Relaxed structures: Au4AgGa

In Au4AgGa, a fraction x of the Ga atoms was replaced by In. Every composition used one cell of 12 atoms with 2 of these sites, and the atoms and the lattice relaxed.

Au4AgGa (P2/m), relaxed in r2SCAN:
{"group": "P2/m", "cell": {"a": 4.09, "b": 4.248, "c": 6.276, "beta": 108.96}, "sites": [["Ag", "1a", 0, 0, 0], ["Au", "2m", 0.3347, 0, 0.6698], ["Au", "2n", 0.1589, 0.5, 0.3171], ["Ga", "1e", 0.5, 0.5, 0]]}

Au4AgGa (P2/m), relaxed in PBEsol:
{"group": "P2/m", "cell": {"a": 4.027, "b": 4.183, "c": 6.281, "beta": 108.67}, "sites": [["Ag", "1a", 0, 0, 0], ["Au", "2m", 0.3342, 0, 0.6685], ["Au", "2n", 0.1591, 0.5, 0.3181], ["Ga", "1e", 0.5, 0.5, 0]]}

Au4AgGa (P2/m), relaxed in HSE06:
{"group": "P2/m", "cell": {"a": 4.086, "b": 4.256, "c": 6.301, "beta": 108.88}, "sites": [["Ag", "1a", 0, 0, 0], ["Au", "2m", 0.3339, 0, 0.6681], ["Au", "2n", 0.1593, 0.5, 0.3181], ["Ga", "1e", 0.5, 0.5, 0]]}

Au8Ag2InGa (C2/m), relaxed in HSE06:
{"group": "C2/m", "cell": {"a": 8.375, "b": 8.569, "c": 6.285, "beta": 109.39}, "sites": [["Ag", "4e", 0.25, 0.25, 0], ["Au", "4i", 0.1626, 0.5, 0.6799], ["Au", "4i", 0.1744, 0, 0.671], ["Au", "8j", 0.0834, 0.2513, 0.3332], ["Ga", "2b", 0, 0.5, 0], ["In", "2a", 0, 0, 0]]}

Au4AgIn (P2/m), relaxed in r2SCAN:
{"group": "P2/m", "cell": {"a": 4.24, "b": 4.281, "c": 6.337, "beta": 109.52}, "sites": [["Ag", "1a", 0, 0, 0], ["Au", "2m", 0.3332, 0, 0.6663], ["Au", "2n", 0.1645, 0.5, 0.3293], ["In", "1e", 0.5, 0.5, 0]]}

Au4AgIn (P2/m), relaxed in PBEsol:
{"group": "P2/m", "cell": {"a": 4.163, "b": 4.21, "c": 6.353, "beta": 109.1}, "sites": [["Ag", "1a", 0, 0, 0], ["Au", "2m", 0.3324, 0, 0.6648], ["Au", "2n", 0.1649, 0.5, 0.3298], ["In", "1e", 0.5, 0.5, 0]]}

Au4AgIn (P2/m), relaxed in HSE06:
{"group": "P2/m", "cell": {"a": 4.245, "b": 4.292, "c": 6.341, "beta": 109.51}, "sites": [["Ag", "1a", 0, 0, 0], ["Au", "2m", 0.3325, 0, 0.665], ["Au", "2n", 0.1652, 0.5, 0.3306], ["In", "1e", 0.5, 0.5, 0]]}
